PbSnCuSe3 (P21/m)

PbSnCuSe3 was modelled from BaSnCuSe3 (P21/m) by replacing Ba by Pb.

Method
r2SCAN: meta-GGA DFT (VASP), gave the structure
HSE06: hybrid DFT (VASP), at the r2SCAN geometry
PBEsol: plane-wave DFT (VASP), relaxed for itself
PET-OMat-S: machine-learned potential, relaxed for itself

Computing times, on virtual CPUs of a shared Intel Xeon server
Method | k-points | One run
r2SCAN (VASP) | 4×8×4 | not given
r2SCAN (GPAW) | 4×8×4 | 10 min on 8 CPUs
PBEsol (VASP) | 4×8×4 | not given
OFR2 (VASP) | 4×8×4 | not given
HSE06 (VASP) | 4×8×4 | not given
PET-OMat-S | n/a | under 1 s on 1 CPU
One run is the wall time to compute the 12-atom cell from scratch, at fixed geometry with those k-points, plus any analysis of its bands, orbitals and charges, which differs between methods. HSE06 (VASP) takes its exact exchange from every second k-point along each axis.

HSE06 tends to make a metal's bands too wide and its moments too large, so a GGA is often nearer to measurement. The density of states is a broadened average over interpolated bands, and can be 20% or more from the value at the Fermi level itself.

Structure
The crystal is monoclinic (P21/m). Its primitive cell in extended XYZ format, in Å:
12
Lattice="-2.1985 8.4067 0 0 0 4.0421 8.8644 0.1529 0" pbc="T T T"
Cu 4.764 0.721 3.032
Cu 1.902 7.839 1.011
Se 7.388 1.039 3.032
Se -0.722 7.52 1.011
Se 6.016 4.87 3.032
Se 0.649 3.69 1.011
Se 2.541 6.646 3.032
Se 4.125 1.914 1.011
Sn -0.099 5.596 3.032
Sn 6.765 2.964 1.011
Pb 1.478 1.548 3.032
Pb 5.188 7.012 1.011

Stability
At 0 K, PET-OMat-S finds no imaginary vibration in a supercell of 24 atoms.

Properties
Property | r2SCAN | HSE06 | PBEsol | PET-OMat-S
Formation energy (eV/atom) | −0.408 | n/a | −0.353 | −0.351
Volume per atom (Å³) | 25.21 | n/a | 24.28 | 25.82
Bulk modulus (GPa) | n/a | n/a | n/a | 29
Density of states within 0.4 eV of E_F (states/eV per atom) | 0.37 | 0.29 | 0.37 | n/a

It has no band gap in r2SCAN, and the states at the Fermi level are mainly Se p and Cu d. It has none in HSE06 either.